Crystal record: SrSnSe2 (Imma)

SrSnSe2 was modelled from PbZnS2 (R-3m; itself made from PbTe by substitution) by replacing Zn by Sn, then replacing S by Se, then replacing Pb by Sr, then rearranging the Sn and Sr atoms into a pattern of space group Imma.

How was it computed?
PBE: plane-wave DFT (VASP), gave the structure
PBE0@PBE: hybrid DFT (GPAW), at the PBE geometry

Computing times, on virtual CPUs of a shared server
Method | k-points | One run
PBE (VASP) | 3×3×3 | not given
GLLB-SC (GPAW) | 3×3×3 | 2.8 min on 2 CPUs
PBE0@PBE (GPAW) | 2×2×2 | 4.8 min on 4 CPUs
One run is the wall time to compute the 16-atom cell from scratch, at fixed geometry with those k-points, plus any analysis of its bands, orbitals and charges, which differs between methods.

A machine-learned potential finds that this structure, once disturbed, distorts and gains at least 5 meV per atom.

Where are the atoms?
The crystal is orthorhombic (Imma). Its primitive cell in POSCAR format:
SrSnSe2
1.0
8.7692 0.0055 -0.0156
-4.3798 -7.6033 0.0057
4.3703 2.5343 -7.1743
Se Sn Sr
8 4 4
Direct
0.2483 0.7553 0.2587
0.2462 0.2497 0.2573
0.7483 0.7555 0.2589
0.7462 0.2497 0.2573
0.2483 0.248 0.7514
0.2503 0.7538 0.7531
0.7483 0.2482 0.7517
0.7503 0.7538 0.7531
0.4983 0.0017 0.5052
0.4983 0.5017 0.5052
0.9983 0.0017 0.5052
0.9983 0.0017 0.0052
0.9983 0.5017 0.5052
0.9983 0.5017 0.0052
0.4983 0.0017 0.0052
0.4983 0.5017 0.0052

What does the calculation predict?
Band gap (eV): PBE gives 0.42, PBE0@PBE gives 1.31
Formation energy (eV/atom): PBE gives −1.227
Volume per atom (Å³): PBE gives 29.86

In PBE the gap is direct in this ordered cell; the valence edge is mainly Se p and Sn s; the conduction edge is mainly Sn p.

What is known of its stability?
At 0 K, the machine-learned potential PET-MAD-S 1.6 finds it unstable, with imaginary vibration at the zone centre (down to 90i cm⁻¹). In PBE another ordering, of space group P4/mmm, lies 20 meV/atom lower.